Relaxed structures: PdNiSi2

One point defect at a time was put into PdNiSi2: Pd-on-Ni antisite; O interstitial. The perfect cell has 32 atoms. Its lattice was held, and the atoms relaxed.

A neutral Pd-on-Ni antisite in PdNiSi2 (Pmc21), 32-atom cell, relaxed in PBE:
32
Lattice="0 5.9285 5.4097 0 -5.9285 5.4097 6.7976 0 -5.4097" pbc="T T T"
Si 5.063 0.938 -0.921
Pd 5.06 -2.558 -0.013
Ni 3.389 -0.331 0.037
Pd 5.091 3.35 -0.024
Si 3.388 1.805 0.957
Si 1.768 -0.947 1.707
Si 5.098 -0.883 1.73
Si 5.03 4.981 1.707
Pd 1.709 -3.372 2.692
Pd 5.073 -3.327 2.688
Pd 0 0.334 2.736
Pd 1.725 2.602 2.688
Pd 5.089 2.557 2.692
Ni 3.404 -5.595 2.753
Ni 3.394 0.333 2.753
Si 3.394 -1.805 3.646
Si 3.404 4.124 3.646
Si 0 -1.913 3.714
Si 1.697 -5.045 4.43
Si 5.101 0.884 4.43
Si 1.734 0.938 4.489
Pd 1.737 -2.558 5.396
Ni 3.409 -0.331 5.447
Pd 1.707 3.35 5.386
Ni 0 5.596 5.434
Ni 0 -0.331 5.457
Si 0 -4.052 6.288
Si 0 1.818 6.36
Si 3.41 1.805 6.367
Si 1.699 -0.883 7.14
Ni 0 0.332 8.148
Si 0 -1.815 9.056

A neutral O interstitial in PdNiSi2 (Pmc21), 32-atom cell, relaxed in PBE:
33
Lattice="0 5.9285 5.4097 0 -5.9285 5.4097 6.7976 0 -5.4097" pbc="T T T"
Ni 6.7 0.416 -2.696
Ni 3.399 0.098 -2.487
Si 6.725 -1.675 -1.76
Si 5.144 0.967 -0.96
Pd 5.157 -2.472 -0.03
Pd 5.042 3.397 -0.028
Ni 3.399 -0.251 0.072
Ni 6.747 5.648 0.059
Si 3.399 1.88 0.949
Si 6.794 1.877 0.911
Si 1.651 -0.769 1.702
Si 5.147 -0.769 1.702
Si 5.049 5.037 1.726
O 3.399 -4.08 2.138
Pd 1.479 -3.095 2.719
Pd 5.318 -3.095 2.719
Ni 3.399 0.4 2.694
Pd 1.676 2.601 2.683
Pd 5.122 2.601 2.683
Si 3.399 -1.745 3.585
Si 3.399 4.023 3.722
Si 1.658 0.882 4.349
Si 5.14 0.882 4.349
Si 1.654 -4.961 4.449
Pd 1.756 -2.531 5.381
Ni 3.399 -0.296 5.353
Pd 1.641 3.456 5.379
Ni 0.051 -0.281 5.469
Si 3.399 1.911 5.914
Si 0.004 -4.051 6.321
Si 1.749 -0.891 7.135
Ni 0.098 0.416 8.123
Si 0.073 -1.675 9.059
